Monoclinic IrFe2Co2Ni from first principles

IrFe2Co2Ni was modelled from IrCo4Ni (C2; itself made from Co by substitution) by making a 1 + 1 superlattice of Co and Fe (100) planes (on the ordered crystal's own axes).

How was it computed?
The geometry is from PBEsol (VASP, 450 eV cutoff) under symmetry constraints. Single-point runs followed with r2SCAN (VASP). Values from the machine-learned potential PET-OMat-S follow a separate relaxation.

Computing times, on virtual CPUs of a shared Intel Xeon server
Method | k-points | One run
PBEsol (VASP) | 8×8×4 | not given
r2SCAN (VASP) | 8×8×4 | not given
TASK (VASP) | 8×8×4 | not given
PET-OMat-S | n/a | under 1 s on 1 CPU
PBEsol+DMFT (w2dynamics) | 8×8×4 | 28 min on 16 CPUs
One run is the wall time to compute the 12-atom cell from scratch, at fixed geometry with those k-points, plus any analysis of its bands, orbitals and charges, which differs between methods. DMFT's k-points and times are for primitive cells, which can have fewer atoms, and one run covers its bands and all the iterations of its loop.

The spins were started parallel, and another order may lie lower. The k-mesh alone can make changes of about 3% in the density of states, so its trend here is hardly resolved.

Where are the atoms?
The crystal is monoclinic (P2). Its primitive cell in extended XYZ format, in Å:
12
Lattice="1.421 0 4.0992 4.358 0 -0.006 0 7.5395 0" pbc="T T T"
Fe 0 2.508 0
Fe 2.179 1.281 -0.003
Fe 2.179 3.773 -0.003
Fe 2.179 6.264 -0.003
Co 0.71 6.278 2.05
Co 2.89 5.049 2.047
Co 2.89 0.002 2.047
Co 2.89 2.493 2.047
Ni 0 5.028 0
Ni 0.71 1.255 2.05
Ir 0 0.001 0
Ir 0.71 3.765 2.05

What does the calculation predict?
Property | Method and value
Formation energy (eV/atom) | PBEsol gives 0.018, PET-OMat-S gives 0.005
Spin moment per atom (μB) | PBEsol gives 1.31, r2SCAN gives 1.73
Volume per atom (Å³) | PBEsol gives 11.23, PET-OMat-S gives 11.81
Bulk modulus (GPa) | PET-OMat-S gives 132

It has no band gap in PBEsol, and the states at the Fermi level are mainly Co d and Fe d. In Quantum ESPRESSO, PBEsol gives a spin moment per atom of 1.44 μB. Dynamical mean-field theory (PBEsol+DMFT in w2dynamics; U = 7.3 eV and J = 0.88 eV on Co d; U = 6.6 eV and J = 0.82 eV on Fe d; U = 8.5 eV and J = 0.93 eV on Ni d) describes the paramagnet at 600 K. Such results depend on U and J. The paramagnet is a metal whose carriers scatter off the localised d electrons of Fe, so no mass enhancement is given. It has unscreened d moments of up to 1.8 μB.

What is known of its stability?
At 0 K, PET-OMat-S finds no imaginary vibration in a supercell of 48 atoms.